Relaxed structures: AuCo4In3

In AuCo4In3 at 5 GPa, every Co atom was replaced by Ni, Cu or Pd. Each began in the structure of AuCo4In3, and the atoms and the lattice relaxed at 5 GPa within its symmetry.

AuNi4In3 (P-6m2), at 5 GPa, spin-polarized, relaxed in PBEsol:
{"group": "P-6m2", "cell": {"a": 2.878, "c": 17.374}, "sites": [["Au", "1f", "2/3", "1/3", 0.5], ["In", "1e", "2/3", "1/3", 0], ["In", "2g", 0, 0, 0.1679], ["Ni", "2g", 0, 0, 0.3837], ["Ni", "2h", "1/3", "2/3", 0.2865]]}

AuCu4In3 (P-6m2), at 5 GPa, relaxed in PBEsol:
{"group": "P-6m2", "cell": {"a": 2.923, "c": 17.553}, "sites": [["Au", "1f", "2/3", "1/3", 0.5], ["Cu", "2g", 0, 0, 0.3854], ["Cu", "2h", "1/3", "2/3", 0.2858], ["In", "1e", "2/3", "1/3", 0], ["In", "2g", 0, 0, 0.1638]]}

AuPd4In3 (P-6m2), at 5 GPa, relaxed in PBEsol:
{"group": "P-6m2", "cell": {"a": 2.928, "c": 18.659}, "sites": [["Au", "1f", "2/3", "1/3", 0.5], ["In", "1e", "2/3", "1/3", 0], ["In", "2g", 0, 0, 0.1542], ["Pd", "2g", 0, 0, 0.3833], ["Pd", "2h", "1/3", "2/3", 0.2686]]}
